Relaxed structures: NbMo3SSe7

In NbMo3SSe7, every Nb atom was replaced by V or Re. Each began in the structure of NbMo3SSe7, and the atoms and the lattice relaxed within its symmetry.

NbMo3SSe7 (Pm), relaxed in rev-vdW-DF2 (VASP):
{"group": "Pm", "cell": {"a": 5.759, "b": 3.325, "c": 12.826, "beta": 90.02}, "sites": [["Mo", "1a", 0.3369, 0, 0.7491], ["Mo", "1a", 0.6628, 0, 0.2534], ["Mo", "1b", 0.1704, 0.5, 0.2535], ["Nb", "1b", 0.8292, 0.5, 0.7489], ["S", "1a", 0.3335, 0, 0.3704], ["Se", "1a", 0.3327, 0, 0.1212], ["Se", "1a", 0.6628, 0, 0.6153], ["Se", "1a", 0.6637, 0, 0.883], ["Se", "1b", 0.1703, 0.5, 0.8796], ["Se", "1b", 0.1706, 0.5, 0.6183], ["Se", "1b", 0.8334, 0.5, 0.3832], ["Se", "1b", 0.8337, 0.5, 0.1241]]}

VMo3SSe7 (Pm), relaxed in rev-vdW-DF2 (VASP):
{"group": "Pm", "cell": {"a": 5.697, "b": 3.288, "c": 12.787, "beta": 90.3}, "sites": [["Mo", "1a", 0.3321, 0, 0.251], ["Mo", "1a", 0.6599, 0, 0.7465], ["Mo", "1b", 0.1667, 0.5, 0.7465], ["S", "1a", 0.3288, 0, 0.6283], ["Se", "1a", 0.3314, 0, 0.88], ["Se", "1a", 0.6745, 0, 0.1252], ["Se", "1a", 0.677, 0, 0.3764], ["Se", "1b", 0.1624, 0.5, 0.1208], ["Se", "1b", 0.1661, 0.5, 0.3814], ["Se", "1b", 0.8283, 0.5, 0.6153], ["Se", "1b", 0.8318, 0.5, 0.8772], ["V", "1b", 0.841, 0.5, 0.2512]]}

ReMo3SSe7 (Pm), relaxed in rev-vdW-DF2 (VASP):
{"group": "Pm", "cell": {"a": 5.689, "b": 3.258, "c": 12.999, "beta": 90.34}, "sites": [["Mo", "1a", 0.3104, 0, 0.2512], ["Mo", "1a", 0.6606, 0, 0.7462], ["Mo", "1b", 0.1666, 0.5, 0.7463], ["Re", "1b", 0.8626, 0.5, 0.2515], ["S", "1a", 0.3294, 0, 0.6294], ["Se", "1a", 0.3327, 0, 0.878], ["Se", "1a", 0.6657, 0, 0.1277], ["Se", "1a", 0.6685, 0, 0.3748], ["Se", "1b", 0.1684, 0.5, 0.1141], ["Se", "1b", 0.1731, 0.5, 0.3888], ["Se", "1b", 0.8291, 0.5, 0.6163], ["Se", "1b", 0.8328, 0.5, 0.8757]]}
